Monoclinic FeV3P4 from first principles

This crystal was built from CrMn3P4 (Pm) by replacing Mn by V, then replacing Cr by Fe.

Our DFT code relaxed the cell in r2SCAN, with our DFT code's soft PAW datasets, plane waves to 500 eV, Gaussian smearing of 0.1 eV. A copy was also relaxed with PBEsol (our DFT code) and the machine-learned potential PET-OMat-S.

Computing times, on virtual CPUs of a shared Intel Xeon server
Method | k-points | One run
r2SCAN (our DFT code) | 7×13×7 | 1.9 min on 12 CPUs
r2SCAN (VASP) | 7×13×7 | not given
PBEsol (our DFT code) | 7×13×7 | 3 min on 4 CPUs
r2SCAN (our DFT code, second run) | 7×13×7 | 4.6 min on 2 CPUs
PET-OMat-S | n/a | under 1 s on 1 CPU
One run is the wall time to compute the 8-atom cell from scratch, at fixed geometry with those k-points, plus any analysis of its bands, orbitals and charges, which differs between methods.

r2SCAN tends to overstate a metal's moments. The formation energy's elemental references include orthorhombic P. Bulk FeV3P4 was computed with parallel spins. At its relaxed geometry under PBEsol, one antiparallel start ends within 15 meV per magnetic atom, so the true order is left open. That test may not hold for r2SCAN, which finds much larger moments.

data_FeV3P4
_symmetry_space_group_name_H-M 'Pm'
_symmetry_Int_Tables_number 6
_cell_length_a 5.402
_cell_length_b 3.198
_cell_length_c 6.073
_cell_angle_alpha 90
_cell_angle_beta 90.23
_cell_angle_gamma 90
loop_
_atom_site_label
_atom_site_fract_x
_atom_site_fract_y
_atom_site_fract_z
P1 0.8168 0 0.3677
P2 0.3095 0 0.7366
P3 0.7072 0.5 0.883
P4 0.1861 0.5 0.233
Fe1 0.0003 0 0.9994
V1 0.4972 0 0.1107
V2 0.5091 0.5 0.4999
V3 0.0033 0.5 0.6023

At 0 K, PET-OMat-S finds no imaginary vibration in a supercell of 32 atoms.

Property | Method and value
Formation energy (eV/atom) | PBEsol gives −0.828, PET-OMat-S gives −0.726
Spin moment per atom (μB) | PBEsol gives 0.08
Volume per atom (Å³) | PBEsol gives 12.46, PET-OMat-S gives 12.99
Bulk modulus (GPa) | PET-OMat-S gives 160

The hybrid HISS in our DFT code has no result, as its electronic state failed the program's own checks. The hybrid HSE06 in our DFT code has no result, as its electronic state failed the program's own checks.